Relaxed structures: HfNCl

In a sheet of HfNCl, one Hf atom in 8 was replaced by V, Zr or Nb. All runs used one cell of 24 atoms, in which the atoms and the in-plane lattice relaxed.

A sheet of HfNCl, relaxed in PBE (VASP):
24
Lattice="7.1757 0 0 -3.5878 6.2143 0 0 0 19.2013" pbc="T T F"
Cl 1.794 1.036 6.487
Cl 5.382 1.036 6.487
Cl 0 4.143 6.487
Cl 3.588 4.143 6.487
Hf 0 0 8.3
Hf 3.588 0 8.3
Hf -1.794 3.107 8.3
Hf 1.794 3.107 8.3
N 0 2.071 8.742
N 3.588 2.071 8.742
N -1.794 5.179 8.742
N 1.794 5.179 8.742
N 0 0 10.459
N 3.588 0 10.459
N -1.794 3.107 10.459
N 1.794 3.107 10.459
Hf 0 2.071 10.901
Hf 3.588 2.071 10.901
Hf -1.794 5.179 10.901
Hf 1.794 5.179 10.901
Cl 1.794 1.036 12.715
Cl 5.382 1.036 12.715
Cl 0 4.143 12.715
Cl 3.588 4.143 12.715

V substituting for Hf in a sheet of HfNCl, 1 in 8, spin-polarized, relaxed in PBE (VASP):
24
Lattice="7.1176 0 0 -3.5588 6.164 0 0 0 19.2013" pbc="T T F"
Cl 1.791 1.021 6.484
Cl 5.327 1.021 6.484
Cl 0 4.122 6.484
Cl 3.559 4.109 6.481
Hf 3.559 0 8.305
Hf 1.784 3.085 8.307
Hf 5.333 3.085 8.307
Hf 3.559 6.158 8.307
N 0 2.055 8.699
N 3.559 2.066 8.775
N -1.79 5.131 8.775
N 1.79 5.131 8.775
N 3.559 0 10.449
N 0 0.108 10.471
N -1.686 3.028 10.471
N 1.686 3.028 10.471
V 0 2.055 10.678
Hf 3.559 2.031 10.951
Hf -1.759 5.149 10.951
Hf 1.759 5.149 10.951
Cl 1.823 1.002 12.72
Cl 5.295 1.002 12.72
Cl 3.559 4.109 12.683
Cl 0 4.16 12.72

Zr substituting for Hf in a sheet of HfNCl, 1 in 8, relaxed in PBE (VASP):
24
Lattice="7.1856 0 0 -3.5928 6.2229 0 0 0 19.2013" pbc="T T F"
Cl 1.797 1.037 6.487
Cl 5.388 1.037 6.487
Cl 0 4.15 6.487
Cl 3.593 4.149 6.488
Hf 3.593 0 8.299
Hf -1.797 3.112 8.3
Hf 1.797 3.112 8.3
Hf -3.593 6.222 8.3
N 0 2.074 8.733
N 3.593 2.074 8.74
N -1.796 5.186 8.74
N 1.796 5.186 8.74
N 3.593 0 10.455
N 1.805 3.116 10.457
N 5.381 3.116 10.457
N 3.593 6.214 10.457
Zr 0 2.074 10.915
Hf 3.593 2.072 10.9
Hf -1.795 5.187 10.9
Hf 1.795 5.187 10.9
Cl 1.813 1.027 12.719
Cl 5.372 1.027 12.719
Cl 3.593 4.149 12.713
Cl 0 4.168 12.719

Nb substituting for Hf in a sheet of HfNCl, 1 in 8, spin-polarized, relaxed in PBE (VASP) (doubtful):
24
Lattice="7.1745 0 0 -3.5872 6.2133 0 0 0 19.2013" pbc="T T F"
Cl 1.787 1.039 6.502
Cl 5.388 1.039 6.502
Cl 0 4.134 6.502
Cl 3.587 4.142 6.5
Hf 3.587 0 8.323
Hf 1.81 3.116 8.315
Hf 5.364 3.116 8.315
Hf 3.587 6.194 8.315
N 0 2.071 8.729
N 3.587 2.066 8.752
N -1.789 5.18 8.752
N 1.789 5.18 8.752
N 3.587 0 10.48
N 0 0.06 10.478
N -1.742 3.077 10.478
N 1.742 3.077 10.478
Nb 0 2.071 10.787
Hf 3.587 2.064 10.899
Hf -1.788 5.181 10.899
Hf 1.788 5.181 10.899
Cl 1.767 1.051 12.692
Cl 5.407 1.051 12.692
Cl 0 4.112 12.692
Cl 3.587 4.142 12.681
